Relaxed structures: CoCrS2Br2

In a sheet of CoCrS2Br2, every Cr atom was replaced by V, Rh or W. Each began in the structure of CoCrS2Br2, and the atoms and the in-plane lattice relaxed within its symmetry.

A sheet of CoCrS2Br2, spin-polarized, relaxed in LDA (VASP):
6
Lattice="3.3754 0 0 0 4.4605 0 0 0 18.5062" pbc="T T F"
Br 0 0 6.532
Co 1.688 0 8.179
S 1.688 2.23 8.633
S 0 0 9.594
Cr 0 2.23 10.197
Br 1.688 2.23 11.982

A sheet of CoCrS2Br2, spin-polarized, relaxed in revPBE (SIESTA):
6
Lattice="3.5062 0 0 0 4.6522 0 0 0 18.5062" pbc="T T F"
Br 0 0 6.438
Co 1.753 0 8.154
S 1.753 2.326 8.621
S 0 0 9.614
Cr 0 2.326 10.223
Br 1.753 2.326 12.067

A sheet of CoVS2Br2, spin-polarized, relaxed in LDA (VASP):
6
Lattice="3.3418 0 0 0 4.4366 0 0 0 18.5994" pbc="T T F"
Br 0 0 6.507
Co 1.671 0 8.169
S 1.671 2.218 8.657
S 0 0 9.585
V 0 2.218 10.323
Br 1.671 2.218 12.15

A sheet of CoVS2Br2, spin-polarized, relaxed in revPBE (SIESTA):
6
Lattice="3.4827 0 0 0 4.6397 0 0 0 18.5994" pbc="T T F"
Br 0 0 6.427
Co 1.741 0 8.154
S 1.741 2.32 8.646
S 0 0 9.609
V 0 2.32 10.333
Br 1.741 2.32 12.222

A sheet of CoRhS2Br2, relaxed in LDA (VASP):
6
Lattice="3.4018 0 0 0 4.4428 0 0 0 18.5994" pbc="T T F"
Br 0 0 6.574
Co 1.701 0 8.224
S 1.701 2.221 8.696
S 0 0 9.617
Rh 0 2.221 10.226
Br 1.701 2.221 12.054

A sheet of CoRhS2Br2, relaxed in revPBE (SIESTA):
6
Lattice="3.5151 0 0 0 4.6039 0 0 0 18.5994" pbc="T T F"
Br 0 0 6.472
Co 1.758 0 8.201
S 1.758 2.302 8.693
S 0 0 9.636
Rh 0 2.302 10.251
Br 1.758 2.302 12.137

A sheet of CoWS2Br2, spin-polarized, unstable to distortion according to a learned potential, relaxed in LDA (VASP):
6
Lattice="3.2424 0 0 0 4.6522 0 0 0 18.6463" pbc="T T F"
Br 0 0 6.826
S 1.621 2.326 8.114
Co 1.621 0 8.694
W 0 2.326 9.821
S 0 0 10.182
Br 1.621 2.326 11.892

A sheet of CoWS2Br2, spin-polarized, unstable to distortion according to a learned potential, relaxed in revPBE (SIESTA) (doubtful):
6
Lattice="3.4123 0 0 0 4.8271 0 0 0 18.6463" pbc="T T F"
Br 0 0 6.703
S 1.706 2.414 8.234
Co 1.706 0 8.573
W 0 2.414 9.938
S 0 0 10.081
Br 1.706 2.414 12

A sheet of CoRhS2Br2, held on the lattice of CoCrS2Br2, relaxed in LDA (VASP):
6
Lattice="3.3751 0 0 0 4.46 0 0 0 18.5062" pbc="T T F"
Br 0 0 6.518
Co 1.688 0 8.176
S 1.688 2.23 8.644
S 0 0 9.575
Rh 0 2.23 10.181
Br 1.688 2.23 12.022

A sheet of CoRhS2Br2, held on the lattice of CoCrS2Br2, relaxed in revPBE (SIESTA):
6
Lattice="3.5061 0 0 0 4.6523 0 0 0 18.5062" pbc="T T F"
Br 0 0 6.43
Co 1.753 0 8.158
S 1.753 2.326 8.643
S 0 0 9.594
Rh 0 2.326 10.201
Br 1.753 2.326 12.089
